Trigonal Mg4PtSn from first principles

The starting structure is a calculated one from the Alexandria database (agm003749801).

How was it computed?
r2SCAN: meta-GGA DFT (our DFT code), gave the structure
PBEsol: plane-wave DFT (our DFT code), relaxed for itself
PET-MAD-S 1.6: machine-learned potential, relaxed for itself
HSE06: hybrid DFT (our DFT code), relaxed for itself

Computing times, on virtual CPUs of a shared AMD EPYC server
Method | k-points | One run
r2SCAN (our DFT code) | 9×9×9 | 52 s on 1 CPU
r2SCAN (VASP) | 9×9×9 | not given
PBEsol (our DFT code) | 9×9×9 | 36 s on 1 CPU
mBEEF (VASP) | 9×9×9 | not given
r2SCAN+SOC (our DFT code) | 9×9×9 | 53 s on 2 CPUs
HSE06 (our DFT code) | 9×9×9 | 42 s on 12 CPUs
PET-MAD-S 1.6 | n/a | under 1 s on 1 CPU
One run is the wall time to compute the 6-atom cell from scratch, at fixed geometry with those k-points, plus any analysis of its bands, orbitals and charges, which differs between methods.

HSE06 tends to make a metal's bands too wide and its moments too large, so a GGA is often nearer to measurement. The density of states is a broadened average over interpolated bands, and can be 20% or more from the value at the Fermi level itself.

Where are the atoms?
The crystal is trigonal, R-3m (No. 166, hexagonal axes), with a = 4.591 Å, c = 22.647 Å. Its sites are Mg 6c (0, 0, 0.1166), 6c (0, 0, 0.3660); Sn 3b (0, 0, 1/2); Pt 3a (0, 0, 0).

What does the calculation predict?
Formation energy (eV/atom): r2SCAN gives −0.410, PBEsol gives −0.353, PET-MAD-S 1.6 gives −0.421, HSE06 gives −0.411
Bulk modulus (GPa): PBEsol gives 54, PET-MAD-S 1.6 gives 55, HSE06 gives 54
Density of states within 0.4 eV of E_F (states/eV per atom): r2SCAN gives 0.39, PBEsol gives 0.41, HSE06 gives 0.35
Shear modulus (GPa): PBEsol gives 18, PET-MAD-S 1.6 gives 24

What is known of its stability?
At 0 K, PBEsol finds no imaginary vibration at the zone centre.